La2ZnIn (P4/mmm)

The starting structure is a calculated one, made by putting other elements into a structure from the Materials Project or the Crystallography Open Database and relaxing it with the learned potential PET-OMat.

Structure relaxed by r2SCAN in our DFT code. Also run on that structure: the hybrid HSE06 (our DFT code) and the hybrid HSE12 (our DFT code). Relaxed separately: PBEsol (our DFT code).

Computing times, on virtual CPUs of a shared AMD EPYC server
Method | k-points | One run
r2SCAN (our DFT code) | 11×11×5 | 27 s on 1 CPU
r2SCAN (VASP) | 11×11×5 | not given
PBEsol (our DFT code) | 11×11×5 | 25 s on 1 CPU
r2SCAN+SOC (our DFT code) | 11×11×5 | 63 s on 1 CPU
HSE06 (our DFT code) | 10×10×5 | 64 s on 6 CPUs
HSE12 (our DFT code) | 10×10×5 | 58 s on 6 CPUs
One run is the wall time to compute the 4-atom cell from scratch, at fixed geometry with those k-points, plus any analysis of its bands, orbitals and charges, which differs between methods.

The Fermi velocity is from interpolated bands, which at times puts it 10 to 20% too low. HSE06 tends to make a metal's bands too wide and its moments too large, so a GGA is often nearer to measurement. HSE12 tends to make a metal's bands too wide and its moments too large, so a GGA is often nearer to measurement. HSE12 is a refit of the screened hybrid HSE06, with more exact exchange. The density of states is a broadened average over interpolated bands, and can be 20% or more from the value at the Fermi level itself.

The crystal is tetragonal (P4/mmm). Its primitive cell in extended XYZ format, in Å:
4
Lattice="3.84 0 0 0 3.84 0 0 0 7.7849" pbc="T T T"
Zn 1.92 1.92 0
In 1.92 1.92 3.892
La 0 0 1.782
La 0 0 6.003

At 0 K, PBEsol finds no imaginary vibration at the zone centre.

Formation energy (eV/atom): r2SCAN gives −0.487, PBEsol gives −0.400
Volume per atom (Å³): r2SCAN gives 28.70, PBEsol gives 27.23
Bulk modulus (GPa): PBEsol gives 52
Density of states at E_F (states/eV per atom): r2SCAN gives 0.85, HSE06 gives 0.63, PBEsol gives 0.92, HSE12 gives 0.53
Shear modulus (GPa): PBEsol gives 23
Debye temperature from elasticity (K): PBEsol gives 200
Highest phonon at Γ (cm⁻¹): PBEsol gives 118
Mean Fermi velocity (10⁵ m/s): r2SCAN gives 2.8, HSE06 gives 3.6, PBEsol gives 2.9, HSE12 gives 4.1

It has no band gap in r2SCAN. It has none in HSE06 or HSE12 either. LDA in the program GPAW has no result, as it didn't converge within the allowed steps. The machine-learned potential PET-OMAD-S has no result, as it relaxes the parent to another structure.